Relaxed structures: Ta2WGe6

In Ta2WGe6, one Ge atom in 24 (next to 5 Ge, 2 Ta and 3 W) was replaced by Ga or Bi. All runs used one cell of 36 atoms, in which the atoms and the lattice relaxed.

Ta2WGe6 (C222), relaxed in r2SCAN:
{"group": "C222", "cell": {"a": 4.912, "b": 8.585, "c": 6.705}, "sites": [["Ge", "4g", 0, 0.3345, 0], ["Ge", "8l", 0.2464, 0.4196, 0.3311], ["Ta", "4k", 0.25, 0.25, 0.6643], ["W", "2a", 0, 0, 0]]}

Ta2WGe6 (C222), relaxed in PBEsol:
{"group": "C222", "cell": {"a": 4.888, "b": 8.528, "c": 6.699}, "sites": [["Ge", "4g", 0, 0.3344, 0], ["Ge", "8l", 0.2469, 0.4191, 0.3312], ["Ta", "4k", 0.25, 0.25, 0.6649], ["W", "2a", 0, 0, 0]]}

Ta2WGe6 (C222), relaxed in r2SCAN+rVV10:
{"group": "C222", "cell": {"a": 4.895, "b": 8.554, "c": 6.692}, "sites": [["Ge", "4g", 0, 0.3347, 0], ["Ge", "8l", 0.2463, 0.4196, 0.3312], ["Ta", "4k", 0.25, 0.25, 0.6645], ["W", "2a", 0, 0, 0]]}

Ga substituting for Ge (next to 5 Ge, 2 Ta and 3 W) in Ta2WGe6 (C222), 1 in 24, relaxed in r2SCAN:
36
Lattice="-4.9051 0 -6.7021 4.9166 0 -6.7106 -4.9109 -8.5815 0.0042" pbc="T T T"
Ge -3.651 -7.9 -11.198
Ge -3.696 -4.972 -11.191
Ge -1.192 -3.606 -11.21
Ge -1.242 -0.679 -11.195
Ta -3.68 -6.436 -8.963
Ta -1.207 -2.152 -8.996
Ge -6.154 -7.9 -8.912
Ge -6.109 -4.972 -8.92
Ge -1.2 -4.977 -8.929
Ge -3.684 -3.596 -8.921
Ge 1.21 -3.606 -8.909
Ge -3.635 -0.7 -8.894
Ge 1.259 -0.679 -8.924
W -4.888 -8.566 -6.698
W -0.012 -8.566 -6.711
Ge -7.361 -7.182 -6.7
Ge -2.45 -7.159 -6.704
Ge -4.907 -5.71 -6.702
Ge 0.008 -5.71 -6.706
W -7.361 -4.297 -6.7
W -2.45 -4.311 -6.704
Ge -4.868 -2.839 -6.7
Ge -0.032 -2.839 -6.708
Ga -2.45 -1.439 -6.704
Ge 2.461 -1.425 -6.708
Ge -3.662 -7.903 -4.471
Ge -3.699 -4.977 -4.48
Ge -1.215 -3.596 -4.488
Ta 1.231 -2.145 -4.457
Ge -1.264 -0.7 -4.515
Ta -6.137 -6.436 -4.444
Ta -1.219 -6.436 -4.446
Ta -3.692 -2.152 -4.412
Ta -3.679 -6.436 -2.253
Ge -6.154 -7.903 -2.227
Ta -1.226 -2.145 -2.249

Ga substituting for Ge (next to 5 Ge, 2 Ta and 3 W) in Ta2WGe6 (C222), 1 in 24, relaxed in PBEsol:
36
Lattice="-4.8806 0 -6.6961 4.8917 0 -6.7043 -4.8862 -8.5261 0.0041" pbc="T T T"
Ge -3.636 -7.844 -11.186
Ge -3.674 -4.945 -11.18
Ge -1.191 -3.578 -11.199
Ge -1.233 -0.68 -11.185
Ta -3.661 -6.393 -8.951
Ta -1.202 -2.138 -8.983
Ge -6.119 -7.844 -8.906
Ge -6.082 -4.945 -8.913
Ge -1.198 -4.95 -8.92
Ge -3.664 -3.569 -8.913
Ge 1.207 -3.578 -8.902
Ge -3.62 -0.699 -8.887
Ge 1.25 -0.68 -8.915
W -4.864 -8.511 -6.693
W -0.011 -8.511 -6.703
Ge -7.324 -7.136 -6.694
Ge -2.438 -7.113 -6.698
Ge -4.883 -5.673 -6.696
Ge 0.008 -5.673 -6.7
W -7.324 -4.268 -6.694
W -2.438 -4.283 -6.698
Ge -4.846 -2.823 -6.694
Ge -0.029 -2.823 -6.702
Ga -2.438 -1.43 -6.698
Ge 2.449 -1.417 -6.702
Ge -3.647 -7.847 -4.467
Ge -3.678 -4.95 -4.476
Ge -1.211 -3.569 -4.484
Ta 1.225 -2.131 -4.454
Ge -1.255 -0.699 -4.51
Ta -6.106 -6.394 -4.443
Ta -1.214 -6.393 -4.446
Ta -3.673 -2.138 -4.413
Ge -6.119 -7.847 -2.225
Ta -3.661 -6.394 -2.249
Ta -1.219 -2.131 -2.246

Ga substituting for Ge (next to 5 Ge, 2 Ta and 3 W) in Ta2WGe6 (C222), 1 in 24, relaxed in r2SCAN+rVV10:
36
Lattice="-4.8881 0 -6.6895 4.899 0 -6.6974 -4.8936 -8.5515 0.004" pbc="T T T"
Ge -3.638 -7.873 -11.176
Ge -3.683 -4.955 -11.169
Ge -1.188 -3.594 -11.188
Ge -1.239 -0.677 -11.173
Ta -1.204 -2.145 -8.978
Ge -6.133 -7.873 -8.896
Ta -3.668 -6.413 -8.945
Ge -6.087 -4.955 -8.904
Ge -1.196 -4.96 -8.912
Ge -3.673 -3.583 -8.904
Ge 1.205 -3.594 -8.892
Ge -3.622 -0.697 -8.877
Ge 1.255 -0.677 -8.907
W -4.871 -8.537 -6.685
W -0.012 -8.537 -6.697
Ge -7.335 -7.159 -6.687
Ge -2.441 -7.135 -6.691
Ge -4.89 -5.689 -6.69
Ge 0.008 -5.689 -6.693
W -7.335 -4.28 -6.687
W -2.441 -4.296 -6.691
Ge -4.851 -2.831 -6.688
Ge -0.031 -2.831 -6.695
Ga -2.441 -1.434 -6.691
Ge 2.452 -1.419 -6.695
Ge -3.649 -7.875 -4.462
Ge -3.687 -4.96 -4.471
Ge -1.21 -3.583 -4.479
Ge -1.26 -0.697 -4.505
Ta -6.116 -6.413 -4.437
Ta -1.215 -6.413 -4.438
Ta -3.679 -2.145 -4.405
Ta 1.227 -2.137 -4.448
Ge -6.133 -7.875 -2.223
Ta -3.666 -6.413 -2.249
Ta -1.221 -2.137 -2.245

Bi substituting for Ge (next to 5 Ge, 2 Ta and 3 W) in Ta2WGe6 (C222), 1 in 24, relaxed in r2SCAN:
36
Lattice="-4.943 0 -6.7433 4.957 0 -6.7535 -4.95 -8.6517 0.0051" pbc="T T T"
Ge -3.7 -7.952 -11.259
Ge -3.73 -5.027 -11.254
Ge -1.23 -3.663 -11.267
Ge -1.247 -0.693 -11.267
Ta -1.165 -2.198 -9.092
Ge -6.179 -7.952 -8.976
Ge -1.277 -7.915 -8.964
Ta -3.707 -6.494 -9.021
Ge -6.149 -5.027 -8.981
Ge -1.207 -5.024 -8.992
Ge -3.723 -3.639 -8.98
Ge 1.268 -0.693 -8.978
W -0.053 -8.604 -6.755
Ge 0.077 -2.954 -6.767
Ge 2.482 -1.399 -6.751
W -4.883 -8.604 -6.736
Ge -2.468 -7.203 -6.746
Ge -7.418 -7.105 -6.741
Ge -4.924 -5.777 -6.744
Ge -0.012 -5.777 -6.748
W -2.468 -4.412 -6.746
W -7.418 -4.346 -6.741
Ge -5.013 -2.954 -6.725
Bi -2.468 -1.429 -6.746
Ge -3.659 -7.915 -4.527
Ta -6.183 -6.495 -4.477
Ta -1.229 -6.494 -4.47
Ge -3.729 -5.024 -4.499
Ge -1.213 -3.639 -4.512
Ta 1.251 -2.172 -4.495
Ta -3.771 -2.198 -4.399
Ge -1.161 -0.639 -4.417
Ta -3.71 -6.495 -2.261
Ta -1.244 -2.172 -2.253
Ge 1.167 -0.639 -2.331
Ge -3.707 -3.663 -2.225

Bi substituting for Ge (next to 5 Ge, 2 Ta and 3 W) in Ta2WGe6 (C222), 1 in 24, relaxed in PBEsol:
36
Lattice="-4.9178 0 -6.7331 4.9315 0 -6.7432 -4.9247 -8.5946 0.005" pbc="T T T"
Ge -3.682 -7.897 -11.242
Ge -3.708 -4.997 -11.236
Ge -1.226 -3.634 -11.248
Ge -1.239 -0.693 -11.249
Ta -1.162 -2.183 -9.073
Ge -6.147 -7.897 -8.963
Ge -1.268 -7.859 -8.951
Ta -3.688 -6.451 -9.002
Ge -6.12 -4.997 -8.968
Ge -1.204 -4.995 -8.979
Ge -3.701 -3.608 -8.966
Ge 1.259 -0.693 -8.965
Ge 0.074 -2.93 -6.758
W -4.859 -8.551 -6.726
W -0.052 -8.551 -6.745
Ge -2.455 -7.157 -6.736
Ge -7.38 -7.059 -6.731
Ge -4.9 -5.738 -6.734
Ge -0.011 -5.738 -6.737
W -2.455 -4.38 -6.736
W -7.38 -4.312 -6.731
Ge -4.985 -2.93 -6.713
Bi -2.455 -1.419 -6.736
Ge 2.469 -1.396 -6.741
Ge -3.643 -7.859 -4.52
Ta -6.151 -6.452 -4.475
Ta -1.223 -6.451 -4.47
Ge -3.707 -4.995 -4.492
Ge -1.21 -3.608 -4.505
Ta 1.242 -2.158 -4.494
Ta -3.749 -2.183 -4.399
Ge -1.156 -0.642 -4.41
Ta -3.691 -6.452 -2.253
Ge 1.163 -0.642 -2.328
Ge -3.685 -3.634 -2.223
Ta -1.236 -2.158 -2.245

Bi substituting for Ge (next to 5 Ge, 2 Ta and 3 W) in Ta2WGe6 (C222), 1 in 24, relaxed in r2SCAN+rVV10:
36
Lattice="-4.9249 0 -6.7287 4.9389 0 -6.7389 -4.9319 -8.6189 0.0051" pbc="T T T"
Ge -3.685 -7.922 -11.234
Ge -3.716 -5.007 -11.229
Ge -1.225 -3.647 -11.241
Ge -1.242 -0.691 -11.243
Ta -1.164 -2.188 -9.07
Ge -6.157 -7.922 -8.958
Ta -3.693 -6.469 -9
Ge -6.127 -5.007 -8.962
Ge -1.203 -5.006 -8.973
Ge -3.709 -3.623 -8.961
Ge 1.263 -0.691 -8.959
Ge -1.272 -7.885 -8.945
Ge 0.076 -2.943 -6.753
W -4.868 -8.572 -6.721
W -0.05 -8.572 -6.741
Ge -2.459 -7.177 -6.731
Ge -7.391 -7.081 -6.726
Ge -4.907 -5.754 -6.729
Ge -0.011 -5.754 -6.733
W -2.459 -4.393 -6.731
W -7.391 -4.33 -6.726
Ge -4.993 -2.943 -6.71
Bi -2.459 -1.423 -6.731
Ge 2.473 -1.395 -6.736
Ge -3.646 -7.885 -4.517
Ta -6.16 -6.47 -4.468
Ta -1.225 -6.469 -4.462
Ge -3.715 -5.006 -4.489
Ge -1.209 -3.623 -4.501
Ta 1.245 -2.163 -4.488
Ta -3.754 -2.188 -4.392
Ge -1.159 -0.639 -4.407
Ta -3.697 -6.47 -2.256
Ge 1.166 -0.639 -2.327
Ge -3.693 -3.647 -2.221
Ta -1.238 -2.163 -2.246
